Relaxed structures: Ba4IrS6

In Ba4IrS6, a fraction x of the Ba atoms was replaced by Sr. Every composition used one cell of 22 atoms with 8 of these sites, and the atoms and the lattice relaxed.

Ba4IrS6 (R-3c), relaxed in AM05 (ABINIT):
{"group": "R-3c", "cell": {"a": 11.744, "c": 14.712}, "sites": [["Ba", "6a", 0, 0, 0.25], ["Ba", "18e", 0, 0.3723, 0.25], ["Ir", "6b", 0, 0, 0], ["S", "36f", 0.0238, 0.18, 0.4056]]}

Ba4IrS6 (R-3c), relaxed in LAK (VASP):
{"group": "R-3c", "cell": {"a": 11.989, "c": 14.929}, "sites": [["Ba", "6a", 0, 0, 0.25], ["Ba", "18e", 0, 0.3718, 0.25], ["Ir", "6b", 0, 0, 0], ["S", "36f", 0.0255, 0.1811, 0.4047]]}

Ba7SrIr2S12 (R32), relaxed in PBEsol (VASP):
{"group": "R32", "cell": {"a": 11.634, "c": 14.367}, "sites": [["Ba", "3b", 0, 0, 0.5], ["Ba", "9d", 0, 0.37, 0], ["Ba", "9e", 0, 0.6288, 0.5], ["Ir", "6c", 0, 0, 0.2482], ["S", "18f", 0.0233, 0.8421, 0.6552], ["S", "18f", 0.0239, 0.1798, 0.1497], ["Sr", "3a", 0, 0, 0]]}

Ba2Sr2IrS6 (R32), relaxed in PBEsol (VASP):
{"group": "R32", "cell": {"a": 11.425, "c": 14.305}, "sites": [["Ba", "3a", 0, 0, 0], ["Ba", "9d", 0, 0.3723, 0], ["Ir", "6c", 0, 0, 0.2531], ["S", "18f", 0.0267, 0.84, 0.6505], ["S", "18f", 0.0291, 0.1848, 0.1553], ["Sr", "3b", 0, 0, 0.5], ["Sr", "9e", 0, 0.6236, 0.5]]}

Ba2Sr2IrS6 (R32), relaxed in AM05 (ABINIT):
{"group": "R32", "cell": {"a": 11.51, "c": 14.384}, "sites": [["Ba", "3a", 0, 0, 0], ["Ba", "9d", 0, 0.3727, 0], ["Ir", "6c", 0, 0, 0.2531], ["S", "18f", 0.0266, 0.8417, 0.651], ["S", "18f", 0.0297, 0.1837, 0.1559], ["Sr", "3b", 0, 0, 0.5], ["Sr", "9e", 0, 0.6215, 0.5]]}

Ba2Sr2IrS6 (R32), relaxed in LAK (VASP):
{"group": "R32", "cell": {"a": 11.755, "c": 14.577}, "sites": [["Ba", "3a", 0, 0, 0], ["Ba", "9d", 0, 0.3729, 0], ["Ir", "6c", 0, 0, 0.2534], ["S", "18f", 0.0284, 0.8421, 0.6496], ["S", "18f", 0.0313, 0.1841, 0.1556], ["Sr", "3b", 0, 0, 0.5], ["Sr", "9e", 0, 0.6236, 0.5]]}

BaSr3IrS6 (R-3c), relaxed in PBEsol (VASP):
{"group": "R-3c", "cell": {"a": 11.185, "c": 14.484}, "sites": [["Ba", "6a", 0, 0, 0.25], ["Ir", "6b", 0, 0, 0], ["S", "36f", 0.0351, 0.1938, 0.4054], ["Sr", "18e", 0, 0.3836, 0.25]]}

Sr4IrS6 (R-3c), relaxed in r2SCAN (VASP):
{"group": "R-3c", "cell": {"a": 11.387, "c": 14.087}, "sites": [["Ir", "6b", 0, 0, 0], ["S", "36f", 0.0332, 0.1895, 0.4006], ["Sr", "6a", 0, 0, 0.25], ["Sr", "18e", 0, 0.3798, 0.25]]}

Sr4IrS6 (R-3c), relaxed in PBEsol (VASP):
{"group": "R-3c", "cell": {"a": 11.217, "c": 13.951}, "sites": [["Ir", "6b", 0, 0, 0], ["S", "36f", 0.0328, 0.1903, 0.4006], ["Sr", "6a", 0, 0, 0.25], ["Sr", "18e", 0, 0.3796, 0.25]]}

Sr4IrS6 (R-3c), relaxed in AM05 (ABINIT):
{"group": "R-3c", "cell": {"a": 11.254, "c": 13.972}, "sites": [["Ir", "6b", 0, 0, 0], ["S", "36f", 0.0337, 0.1898, 0.4009], ["Sr", "6a", 0, 0, 0.25], ["Sr", "18e", 0, 0.3815, 0.25]]}

Sr4IrS6 (R-3c), relaxed in LAK (VASP):
{"group": "R-3c", "cell": {"a": 11.498, "c": 14.165}, "sites": [["Ir", "6b", 0, 0, 0], ["S", "36f", 0.0338, 0.1896, 0.4003], ["Sr", "6a", 0, 0, 0.25], ["Sr", "18e", 0, 0.3796, 0.25]]}
